Relaxed structures: Nb3Si

One point defect at a time was put into Nb3Si: Si vacancy; Nb vacancy. The perfect cell has 32 atoms. Its lattice was held, and the atoms relaxed.

A neutral Si vacancy in Nb3Si (Pm-3n), 32-atom cell, relaxed in PBE (Quantum ESPRESSO):
{"group": "Im-3", "cell": {"a": 10.22}, "sites": [["Nb", "24g", 0, 0.2504, 0.3734], ["Nb", "24g", 0, 0.2543, 0.1252], ["Si", "6b", 0, 0, 0.5], ["Si", "8c", 0.25, 0.25, 0.25]]}

A neutral Nb vacancy in Nb3Si (Pm-3n), 32-atom cell, relaxed in PBE (Quantum ESPRESSO):
{"group": "I-4m2", "cell": {"a": 10.22, "c": 10.22}, "sites": [["Nb", "2b", 0, 0, 0.5], ["Nb", "2c", 0, 0.5, 0.25], ["Nb", "2d", 0, 0.5, 0.75], ["Nb", "4e", 0, 0, 0.2273], ["Nb", "4f", 0, 0.5, 0.0003], ["Nb", "16j", 0.1238, 0.2471, 0.626], ["Nb", "16j", 0.1256, 0.2526, 0.1237], ["Si", "8i", 0, 0.2484, 0.3729], ["Si", "8i", 0, 0.2583, 0.8713]]}
